Relaxed structures: FeSbS

In FeSbS, every Fe atom was replaced by Ru or Os. Each began in the structure of FeSbS, and the atoms and the lattice relaxed within its symmetry.

FeSbS (P21/c), relaxed in optB88-vdW (CP2K):
{"group": "P2_1/c", "cell": {"a": 6.138, "b": 5.991, "c": 6.103, "beta": 112.63}, "sites": [["Fe", "4e", 0.303, 0.0178, 0.3024], ["S", "4e", 0.36, 0.1386, 0.6686], ["Sb", "4e", 0.1472, 0.633, 0.3678]]}

RuSbS (P21/c), relaxed in PBEsol (VASP):
{"group": "P2_1/c", "cell": {"a": 6.177, "b": 6.108, "c": 6.185, "beta": 111.81}, "sites": [["Ru", "4e", 0.2972, 0.0144, 0.3031], ["S", "4e", 0.3528, 0.1341, 0.6792], ["Sb", "4e", 0.1491, 0.6303, 0.3706]]}

RuSbS (P21/c), relaxed in optB88-vdW (CP2K):
{"group": "P2_1/c", "cell": {"a": 6.328, "b": 6.239, "c": 6.327, "beta": 112.02}, "sites": [["Ru", "4e", 0.2977, 0.0137, 0.3022], ["S", "4e", 0.354, 0.1339, 0.6775], ["Sb", "4e", 0.1494, 0.63, 0.3696]]}

OsSbS (P21/c), relaxed in optB88-vdW (CP2K):
{"group": "P2_1/c", "cell": {"a": 6.343, "b": 6.236, "c": 6.338, "beta": 111.96}, "sites": [["Os", "4e", 0.2975, 0.0146, 0.302], ["S", "4e", 0.355, 0.134, 0.6785], ["Sb", "4e", 0.1488, 0.6312, 0.3715]]}

OsSbS (P21/c), held on the lattice of FeSbS, relaxed in PBEsol (VASP):
{"group": "P2_1/c", "cell": {"a": 5.973, "b": 5.846, "c": 5.957, "beta": 112.76}, "sites": [["Os", "4e", 0.2958, 0.0167, 0.3019], ["S", "4e", 0.3489, 0.1321, 0.684], ["Sb", "4e", 0.1497, 0.6306, 0.3681]]}

OsSbS (P21/c), held on the lattice of FeSbS, relaxed in optB88-vdW (CP2K):
{"group": "P2_1/c", "cell": {"a": 6.138, "b": 5.991, "c": 6.103, "beta": 112.63}, "sites": [["Os", "4e", 0.2969, 0.0163, 0.3016], ["S", "4e", 0.3518, 0.1334, 0.6819], ["Sb", "4e", 0.1494, 0.6299, 0.3674]]}
